Relaxed structures: MgGaAlO4

One point defect at a time was put into MgGaAlO4: Al-on-Mg antisite; Al vacancy; Al-on-Ga antisite. The perfect cell has 42 atoms. Its lattice was held, and the atoms relaxed.

MgGaAlO4 (C2/m), relaxed in r2SCAN:
{"group": "C2/m", "cell": {"a": 9.341, "b": 2.825, "c": 9.498, "beta": 90.54}, "sites": [["Al", "4i", 0.1348, 0, 0.9297], ["Ga", "4i", 0.1341, 0, 0.5776], ["Mg", "4i", 0.1106, 0.5, 0.246], ["O", "2b", 0, 0.5, 0], ["O", "2d", 0, 0.5, 0.5], ["O", "4i", 0.0447, 0, 0.7574], ["O", "4i", 0.2241, 0, 0.3849], ["O", "4i", 0.2323, 0, 0.1081]]}

MgGaAlO4 (C2/m), relaxed in PBEsol:
{"group": "C2/m", "cell": {"a": 9.368, "b": 2.834, "c": 9.501, "beta": 90.46}, "sites": [["Al", "4i", 0.1349, 0, 0.9298], ["Ga", "4i", 0.1344, 0, 0.5775], ["Mg", "4i", 0.1101, 0.5, 0.2464], ["O", "2b", 0, 0.5, 0], ["O", "2d", 0, 0.5, 0.5], ["O", "4i", 0.0447, 0, 0.7574], ["O", "4i", 0.2234, 0, 0.3848], ["O", "4i", 0.2319, 0, 0.1085]]}

MgGaAlO4 (C2/m), relaxed in r2SCAN+D4:
{"group": "C2/m", "cell": {"a": 9.316, "b": 2.817, "c": 9.472, "beta": 90.53}, "sites": [["Al", "4i", 0.1347, 0, 0.9297], ["Ga", "4i", 0.1341, 0, 0.5776], ["Mg", "4i", 0.1108, 0.5, 0.246], ["O", "2b", 0, 0.5, 0], ["O", "2d", 0, 0.5, 0.5], ["O", "4i", 0.0445, 0, 0.7574], ["O", "4i", 0.2239, 0, 0.3847], ["O", "4i", 0.2322, 0, 0.1083]]}

A neutral Al-on-Mg antisite in MgGaAlO4 (C2/m), 42-atom cell, relaxed in r2SCAN:
42
Lattice="4.6704 -4.2368 0.0219 -4.6704 -4.2368 -0.0219 -0.0447 0 -9.4976" pbc="T T T"
O -0.047 -4.237 -9.437
Al 1.249 -5.653 -8.83
Al -3.456 -4.237 -8.847
Al 1.249 -2.821 -8.83
O 2.477 -4.237 -8.469
O -2.194 -5.643 -8.448
O -2.194 -2.831 -8.448
Mg -1.075 -4.237 -7.281
O 0.372 -5.644 -7.215
O -4.301 -4.237 -7.239
O 0.372 -2.829 -7.215
Mg -1.062 -7.064 -7.132
Mg -1.062 -1.41 -7.132
O -2.125 -5.647 -5.839
O 2.527 -4.237 -5.825
O -2.125 -2.827 -5.839
Ga 1.207 -5.664 -5.53
Ga -3.46 -4.237 -5.509
Ga 1.207 -2.81 -5.53
O -0.06 -7.046 -4.781
O -0.06 -1.427 -4.781
O 0.001 -4.237 -4.598
Ga -1.351 -5.684 -4.022
Ga 3.451 -4.237 -3.985
Ga -1.351 -2.789 -4.022
O 1.996 -5.57 -3.583
O -2.622 -4.237 -3.635
O 1.996 -2.903 -3.583
Al 0.798 -4.237 -2.871
O -0.347 -5.57 -2.297
O 4.271 -4.237 -2.263
O -0.347 -2.904 -2.297
Mg 1.046 -7.056 -2.188
Mg 1.046 -1.418 -2.188
O 2.234 -5.703 -0.992
O -2.461 -4.237 -1.012
O 2.234 -2.771 -0.992
Al 3.359 -4.237 -0.691
Al -1.207 -5.632 -0.628
Al -1.207 -2.841 -0.628
O 0.052 -7.043 -0.034
O 0.052 -1.431 -0.034

A neutral Al-on-Mg antisite in MgGaAlO4 (C2/m), 42-atom cell, relaxed in PBEsol:
42
Lattice="4.6842 -4.2505 0.0187 -4.6842 -4.2505 -0.0187 -0.0383 0 -9.5009" pbc="T T T"
O -0.043 -4.251 -9.439
Al -3.463 -4.251 -8.851
Al 1.256 -5.67 -8.835
Al 1.256 -2.831 -8.835
O 2.491 -4.251 -8.471
O -2.195 -5.662 -8.45
O -2.195 -2.839 -8.45
Mg -1.071 -4.251 -7.275
O 0.378 -5.662 -7.215
O -4.308 -4.251 -7.237
O 0.378 -2.839 -7.215
Mg -1.056 -7.086 -7.135
Mg -1.056 -1.415 -7.135
O -2.119 -5.665 -5.842
O 2.548 -4.251 -5.829
O -2.119 -2.836 -5.842
Ga 1.221 -5.682 -5.528
Ga -3.462 -4.251 -5.508
Ga 1.221 -2.819 -5.528
O -0.053 -7.068 -4.779
O -0.053 -1.433 -4.779
O 0.011 -4.251 -4.596
Ga -1.345 -5.699 -4.022
Ga 3.461 -4.251 -3.994
Ga -1.345 -2.802 -4.022
O 2.003 -5.592 -3.588
O -2.631 -4.251 -3.635
O 2.003 -2.909 -3.588
Al 0.814 -4.251 -2.847
O -0.349 -5.59 -2.295
O 4.283 -4.251 -2.271
O -0.349 -2.911 -2.295
Mg 1.046 -7.08 -2.204
Mg 1.046 -1.421 -2.204
O 2.229 -5.717 -1.002
O -2.474 -4.251 -1.016
O 2.229 -2.784 -1.002
Al 3.369 -4.251 -0.693
Al -1.216 -5.652 -0.627
Al -1.216 -2.849 -0.627
O 0.046 -7.068 -0.032
O 0.046 -1.433 -0.032

A neutral Al-on-Mg antisite in MgGaAlO4 (C2/m), 42-atom cell, relaxed in r2SCAN+D4:
42
Lattice="4.6579 -4.2249 0.0215 -4.6579 -4.2249 -0.0215 -0.0439 0 -9.4722" pbc="T T T"
O -0.046 -4.225 -9.412
Al 1.244 -5.636 -8.808
Al -3.448 -4.225 -8.824
Al 1.244 -2.814 -8.808
O -2.189 -5.627 -8.425
O 2.472 -4.225 -8.444
O -2.189 -2.822 -8.425
Mg -1.075 -4.225 -7.255
O 0.369 -5.628 -7.196
O -4.29 -4.225 -7.219
O 0.369 -2.821 -7.196
Mg -1.062 -7.044 -7.117
Mg -1.062 -1.406 -7.117
O -2.115 -5.631 -5.826
O 2.524 -4.225 -5.811
O -2.115 -2.819 -5.826
Ga 1.205 -5.648 -5.515
Ga -3.45 -4.225 -5.494
Ga 1.205 -2.802 -5.515
O -0.055 -7.026 -4.765
O -0.055 -1.424 -4.765
O 0.004 -4.225 -4.585
Ga -1.344 -5.668 -4.011
Ga 3.443 -4.225 -3.975
Ga -1.344 -2.782 -4.011
O 1.992 -5.556 -3.572
O -2.615 -4.225 -3.622
O 1.992 -2.893 -3.572
Al 0.802 -4.225 -2.854
O -0.346 -5.556 -2.289
O 4.261 -4.225 -2.258
O -0.346 -2.894 -2.289
Mg 1.045 -7.037 -2.187
Mg 1.045 -1.413 -2.187
O 2.223 -5.685 -0.993
O -2.456 -4.225 -1.011
O 2.223 -2.765 -0.993
Al 3.352 -4.225 -0.689
Al -1.205 -5.617 -0.627
Al -1.205 -2.833 -0.627
O 0.049 -7.025 -0.033
O 0.049 -1.425 -0.033

A neutral Al vacancy in MgGaAlO4 (C2/m), 42-atom cell, spin-polarized, relaxed in r2SCAN:
41
Lattice="4.6704 -4.2368 0.0219 -4.6704 -4.2368 -0.0219 -0.0447 0 -9.4976" pbc="T T T"
O -0.167 -6.946 -9.491
O -0.071 -4.237 -9.494
O -0.167 -1.527 -9.491
Al 1.174 -5.722 -8.852
Al 1.174 -2.752 -8.852
O -2.157 -5.705 -8.504
O 2.442 -4.237 -8.468
O -2.157 -2.769 -8.504
Mg -1.133 -4.237 -7.354
Mg -1.088 -7.032 -7.295
Mg -1.088 -1.442 -7.295
O 0.381 -5.655 -7.186
O 0.381 -2.819 -7.186
O -4.437 -4.237 -6.969
O -2.121 -5.636 -5.843
O 2.594 -4.237 -5.834
O -2.121 -2.837 -5.843
Ga 1.239 -5.642 -5.499
Ga 1.239 -2.832 -5.499
Ga -3.392 -4.237 -5.395
O 0.031 -7.067 -4.651
O 0.008 -4.237 -4.741
O 0.031 -1.407 -4.651
Ga -1.231 -5.658 -4.027
Ga 3.405 -4.237 -3.965
Ga -1.231 -2.815 -4.027
O 2.103 -5.649 -3.654
O 2.103 -2.825 -3.654
O -2.542 -4.237 -3.596
Mg 1.002 -7.025 -2.352
Mg 1.002 -1.448 -2.352
O -0.429 -5.629 -2.316
O -0.429 -2.844 -2.316
Mg 1.052 -4.237 -2.248
O 4.262 -4.237 -2.236
O -2.436 -4.237 -1.198
O 2.129 -5.664 -1.039
O 2.129 -2.81 -1.039
Al -1.269 -5.656 -0.684
Al -1.269 -2.818 -0.684
Al 3.499 -4.237 -0.564

A neutral Al vacancy in MgGaAlO4 (C2/m), 42-atom cell, spin-polarized, relaxed in PBEsol:
41
Lattice="4.6842 -4.2505 0.0187 -4.6842 -4.2505 -0.0187 -0.0383 0 -9.5009" pbc="T T T"
O -0.063 -4.251 -9.489
Al 1.19 -5.744 -8.854
Al 1.19 -2.757 -8.854
O -2.148 -5.757 -8.486
O 2.457 -4.251 -8.466
O -2.148 -2.744 -8.486
Mg -1.175 -4.251 -7.379
Mg -1.068 -7.075 -7.27
Mg -1.068 -1.426 -7.27
O 0.381 -5.659 -7.189
O 0.381 -2.842 -7.189
O -4.401 -4.251 -7.016
O -2.12 -5.666 -5.845
O 2.583 -4.251 -5.83
O -2.12 -2.836 -5.845
Ga 1.237 -5.662 -5.492
Ga 1.237 -2.839 -5.492
Ga -3.412 -4.251 -5.441
O 0.019 -7.083 -4.669
O 0.01 -4.251 -4.73
O 0.019 -1.418 -4.669
Ga -1.245 -5.671 -4.025
Ga 3.424 -4.251 -3.976
Ga -1.245 -2.83 -4.025
O 2.106 -5.666 -3.647
O -2.568 -4.251 -3.626
O 2.106 -2.835 -3.647
Mg 1.016 -7.065 -2.307
O -0.423 -5.651 -2.319
Mg 1.055 -4.251 -2.275
O -0.423 -2.85 -2.319
Mg 1.016 -1.436 -2.307
O 4.274 -4.251 -2.246
O -2.44 -4.251 -1.193
O 2.144 -5.672 -1.044
O 2.144 -2.829 -1.044
Al -1.282 -5.657 -0.681
Al -1.282 -2.844 -0.681
Al 3.523 -4.251 -0.563
O -0.105 -6.966 -0.017
O -0.105 -1.535 -0.017

A neutral Al vacancy in MgGaAlO4 (C2/m), 42-atom cell, spin-polarized, relaxed in r2SCAN+D4:
41
Lattice="4.6579 -4.2249 0.0215 -4.6579 -4.2249 -0.0215 -0.0439 0 -9.4722" pbc="T T T"
O -0.164 -6.929 -9.465
O -0.07 -4.225 -9.47
O -0.164 -1.521 -9.465
Al 1.17 -5.707 -8.828
Al 1.17 -2.743 -8.828
O -2.153 -5.686 -8.479
O -2.153 -2.764 -8.479
O 2.435 -4.225 -8.443
Mg -1.085 -7.013 -7.274
Mg -1.134 -4.225 -7.329
Mg -1.085 -1.437 -7.274
O 0.379 -5.638 -7.167
O 0.379 -2.812 -7.167
O -4.419 -4.225 -6.961
O -2.112 -5.621 -5.83
O 2.591 -4.225 -5.821
O -2.112 -2.829 -5.83
Ga 1.236 -5.626 -5.485
Ga 1.236 -2.824 -5.485
Ga -3.383 -4.225 -5.384
O 0.008 -4.225 -4.729
O 0.031 -7.048 -4.643
O 0.031 -1.402 -4.643
Ga -1.227 -5.642 -4.016
Ga 3.397 -4.225 -3.955
Ga -1.227 -2.807 -4.016
O 2.096 -5.633 -3.643
O -2.537 -4.225 -3.584
O 2.096 -2.817 -3.643
Mg 1.002 -7.006 -2.341
O -0.427 -5.614 -2.309
O -0.427 -2.836 -2.309
Mg 1.002 -1.444 -2.341
Mg 1.051 -4.225 -2.244
O 4.252 -4.225 -2.231
O -2.434 -4.225 -1.195
O 2.123 -5.647 -1.038
O 2.123 -2.803 -1.038
Al -1.266 -5.639 -0.682
Al -1.266 -2.811 -0.682
Al 3.491 -4.225 -0.562
